Crystal record: HoFe3Zn2 (P6/mmm)

HoFe3Zn2 was modelled from HoCo3Cu2 (P6/mmm) by replacing Co by Fe, then replacing Cu by Zn.

How was it computed?
Our DFT code relaxed the cell in PBEsol, with our DFT code's soft PAW datasets, plane waves to 420 eV, Gaussian smearing of 0.1 eV. That geometry also served for the hybrid HSE06 (our DFT code).

Computing times, on virtual CPUs of a shared AMD EPYC server
Method | k-points | One run
PBEsol (our DFT code) | 8×8×9 | 94 s on 1 CPU
MVS (VASP) | 8×8×9 | not given
r2SCAN (our DFT code) | 8×8×9 | 2.1 min on 1 CPU
HSE06 (our DFT code) | 7×7×7 | 4.2 min on 8 CPUs
PBEsol+DMFT (w2dynamics) | 14×14×14 | not given
One run is the wall time to compute the 6-atom cell from scratch, at fixed geometry with those k-points, plus any analysis of its bands, orbitals and charges, which differs between methods. DMFT's k-points and times are for primitive cells, which can have fewer atoms, and one run covers its bands and all the iterations of its loop.

PBEsol: Without U the 4f levels lie too near the Fermi level. HSE06: An open 4f shell can settle in one of several states, which need not be the lowest. HSE06 tends to make a metal's bands too wide and its moments too large, so a GGA is often nearer to measurement. The density of states is a broadened average over interpolated bands, and can be 20% or more from the value at the Fermi level itself. Bulk HoFe3Zn2 was computed with parallel spins. At its relaxed geometry under PBEsol, the lower of two antiparallel starts ends within 15 meV per magnetic atom, so the true order is left open.

Where are the atoms?
data_HoFe3Zn2
_symmetry_space_group_name_H-M 'P6/mmm'
_symmetry_Int_Tables_number 191
_cell_length_a 4.953
_cell_length_b 4.953
_cell_length_c 4.064
_cell_angle_alpha 90
_cell_angle_beta 90
_cell_angle_gamma 120
loop_
_atom_site_label
_atom_site_fract_x
_atom_site_fract_y
_atom_site_fract_z
Fe1 0 0.5 0.5
Zn1 0.3333 0.6667 0
Ho1 0 0 0

What is known of its stability?
At 0 K, r2SCAN in our DFT code finds no imaginary vibration at the zone centre.

What does the calculation predict?
Method | Formation energy (eV/atom) | Spin moment per atom (μB) | Volume per atom (Å³) | Density of states at E_F (states/eV per atom)
PBEsol | −0.050 | 1.51 | 14.39 | 1.53
HSE06 | n/a | 1.85 | n/a | 0.44

It has no band gap in PBEsol, and the states at the Fermi level are mainly Ho f and Fe d. It has none in HSE06 either. In VASP, PBEsol gives a density of states at E_F of 1.71 states/eV per atom. All-electron LDA (VWN) in the program FLEUR disagrees on the density of states at E_F, giving 3.04 states/eV per atom. Dynamical mean-field theory (PBEsol+DMFT in w2dynamics; U = 6.6 eV and J = 0.82 eV on Fe d; no 4f states) describes the paramagnet at 600 K. Such results depend on U and J. The paramagnet is a metal whose quasiparticles are damped, so its mass enhancement is rough. It has a mass enhancement of 3.5 and unscreened d moments of up to 1.5 μB.